MgHgSi2O6 (R3)

MgHgSi2O6 was built from MgZnSi2O6 (R3; itself made from MgGeO3 by substitution) by replacing Zn by Hg.

Method
We optimised the atoms and lattice with plane-wave PBEsol in VASP, keeping the symmetry. For comparison we relaxed it with the machine-learned potential SevenNet-l3i5.

Computing times, on virtual CPUs of a shared server
Method | k-points | One run
PBEsol (VASP) | 9×9×9 | 2.4 min on 2 CPUs
SevenNet-l3i5 | n/a | 1 s on 1 CPU
One run is the wall time to compute the 10-atom cell from scratch, at fixed geometry with those k-points, plus any analysis of its bands, orbitals and charges, which differs between methods.

Spin-orbit coupling is left out of the properties listed below, though the crystal holds Hg.

Properties
Property | PBEsol | SevenNet-l3i5
Band gap (eV) | 2.07 | n/a
Formation energy (eV/atom) | −2.265 | −2.085
Volume per atom (Å³) | 9.89 | 10.18
Bulk modulus (GPa) | n/a | 161
Harmonic-mean electron mass (m_e) | 0.337 | n/a
Harmonic-mean hole mass (m_e) | 2.75 | n/a

In PBEsol the gap is indirect; the valence edge is mainly O p and Hg d; the conduction edge is mainly Hg s and O s.

Stability
At 0 K, SevenNet-l3i5 finds no imaginary vibration in a supercell of 80 atoms.

Structure
{"space_group": "R3 (No. 146, hexagonal axes)", "abc_angstrom": [4.863, 4.863, 14.482], "angles": [90, 90, 120], "sites": [["O", "9b", 0.3418, 0.0877, 0.095], ["O", "9b", 0.3275, 0.3004, 0.2335], ["Mg", "3a", 0, 0, 0.6378], ["Si", "3a", 0, 0, 0.1627], ["Si", "3a", 0, 0, 0.8398], ["Hg", "3a", 0, 0, 0.3742]]}

Mg has 6 O at 2.04 to 2.29 Å; Si has 6 O at 1.79 to 1.84 Å; Hg has 3 O at 2.17 Å.